Monoclinic Ni2ZnSn3Pb from first principles

This crystal was modelled from Co2ZnSn4 (R-3m) by replacing Co by Ni, then replacing 25% of the Sn by Pb in an ordered pattern.

How was it computed?
The geometry is from r2SCAN (our DFT code, 500 eV cutoff) under symmetry constraints. Values from the hybrid HSE06 (our DFT code) and PBEsol (our DFT code) follow a separate relaxation.

Computing times, on virtual CPUs of a shared AMD EPYC server
Method | k-points | One run
r2SCAN (our DFT code) | 8×5×8 | 5.4 min on 2 CPUs
r2SCAN (VASP) | 8×5×8 | not given
PBEsol (our DFT code) | 8×5×8 | 2.6 min on 2 CPUs
r2SCAN+rVV10 (our DFT code) | 8×5×8 | 2.2 min on 2 CPUs
HSE06 (our DFT code) | 8×5×8 | 2.1 min on 16 CPUs
HISS (our DFT code) | 8×5×8 | 2 min on 16 CPUs
PBEsol+DMFT (w2dynamics) | 8×6×8 | not given
One run is the wall time to compute the 14-atom cell from scratch, at fixed geometry with those k-points, plus any analysis of its bands, orbitals and charges, which differs between methods. DMFT's k-points and times are for primitive cells, which can have fewer atoms, and one run covers its bands and all the iterations of its loop.

The properties listed below are for a state with no moment on Ni. HSE06 tends to make a metal's bands too wide and its moments too large, so a GGA is often nearer to measurement. The density of states is a broadened average over interpolated bands, and can be 20% or more from the value at the Fermi level itself.

What does the calculation predict?
Formation energy (eV/atom): r2SCAN gives −0.068, HSE06 gives −0.113, PBEsol gives −0.132
Volume per atom (Å³): r2SCAN gives 20.09, HSE06 gives 20.08, PBEsol gives 19.76
Bulk modulus (GPa): PBEsol gives 84
Density of states within 0.4 eV of E_F (states/eV per atom): r2SCAN gives 0.38, HSE06 gives 0.32, PBEsol gives 0.40

It has no band gap in r2SCAN, and the states at the Fermi level are mainly Sn p and Ni d. It has none in HSE06 or HISS either. Dynamical mean-field theory (PBEsol+DMFT in w2dynamics; U = 8.5 eV and J = 0.93 eV on Ni d) describes the paramagnet at 600 K. Such results depend on U and J. The paramagnet is a Fermi liquid. It has a mass enhancement of 1.1 and no large unscreened d moment.

What is known of its stability?
At 0 K, PBEsol finds no imaginary vibration at the zone centre. Its r2SCAN energy of mixing from Ni2ZnSn4 and Ni2ZnPb4 in the R-3m structure is +11 meV/atom.

Where are the atoms?
The crystal is monoclinic (Cm). Its primitive cell in fractional coordinates:
a, b, c = 4.316, 7.5, 9.041 Å; α, β, γ = 97.97°, 103.81°, 90°
Ni 0.1426 0.056 0.2852
Ni 0.6452 0.54 0.2903
Ni 0.8569 0.9451 0.7138
Ni 0.3513 0.4583 0.7025
Zn 0.0009 0.9843 0.0017
Zn 0.5009 0.5161 0.0017
Sn 0.305 0.1053 0.6099
Sn 0.8017 0.5982 0.6035
Sn 0.1968 0.3969 0.3936
Sn 0.0851 0.6896 0.1702
Sn 0.5809 0.1973 0.1618
Sn 0.4137 0.8042 0.8275
Pb 0.6973 0.901 0.3946
Pb 0.9217 0.3076 0.8434